Tetragonal CsNaZn2AsP from first principles

This crystal was derived from CsNaMg2P2 (P4mm) by replacing Mg by Zn, then making a 1 + 1 superlattice of P and As (100) planes (on the ordered crystal's own axes).

The geometry is from HSE06 (VASP, 450 eV cutoff) under symmetry constraints. Single-point runs followed with rSCAN (GPAW). Values from r2SCAN (VASP) and the machine-learned potential PET-OMat-S follow a separate relaxation.

Computing times, on virtual CPUs of a shared Intel Xeon server
Method | k-points | One run
HSE06 (VASP) | 4×4×2 | not given
r2SCAN (VASP) | 6×6×3 | not given
rSCAN (GPAW) | 6×6×3 | 90 s on 2 CPUs
mTASK (VASP) | 6×6×3 | not given
r2SCAN0 (VASP) | 3×3×2 | not given
PET-OMat-S | n/a | under 1 s on 1 CPU
One run is the wall time to compute the 6-atom cell from scratch, at fixed geometry with those k-points, plus any analysis of its bands, orbitals and charges, which differs between methods. Semilocal runs correct the energies, forces and stresses of HSE06 (VASP) for a coarse k-mesh, and a single run's time leaves them out.

The formation energy's elemental references include orthorhombic P. The HSE06 k-mesh is coarse, which can put its gap about 0.05 eV off.

The crystal is tetragonal, P4mm (No. 99), with a = 4.188 Å, c = 8.801 Å. Its sites are Na 1b (1/2, 1/2, 0.365); Zn 2c (0, 1/2, 0.620); As 1a (0, 0, 0.436); P 1b (1/2, 1/2, 0.771); Cs 1a (0, 0, 0.986). Cs has 4 P at 3.52 Å.

At 0 K, PET-OMat-S finds no imaginary vibration in a supercell of 24 atoms.

Property | Method and value
Band gap (eV) | HSE06 gives 1.00, r2SCAN gives 0.73, rSCAN gives 0.70
Formation energy (eV/atom) | HSE06 gives −0.472, r2SCAN gives −0.511, PET-OMat-S gives −0.403
Volume per atom (Å³) | HSE06 gives 25.72, r2SCAN gives 25.32, PET-OMat-S gives 26.29
Bulk modulus (GPa) | PET-OMat-S gives 24
Harmonic-mean electron mass (m_e) | r2SCAN gives 0.250
Harmonic-mean hole mass (m_e) | r2SCAN gives 0.44

In HSE06 the valence edge is mainly As p and P p. r2SCAN0 typically makes a semiconductor's gap 0.7 eV too wide. The hybrid r2SCAN0 in the program VASP disagrees on the band gap, giving 1.84 eV. LDA in the program Quantum ESPRESSO disagrees on the band gap, giving 0.17 eV.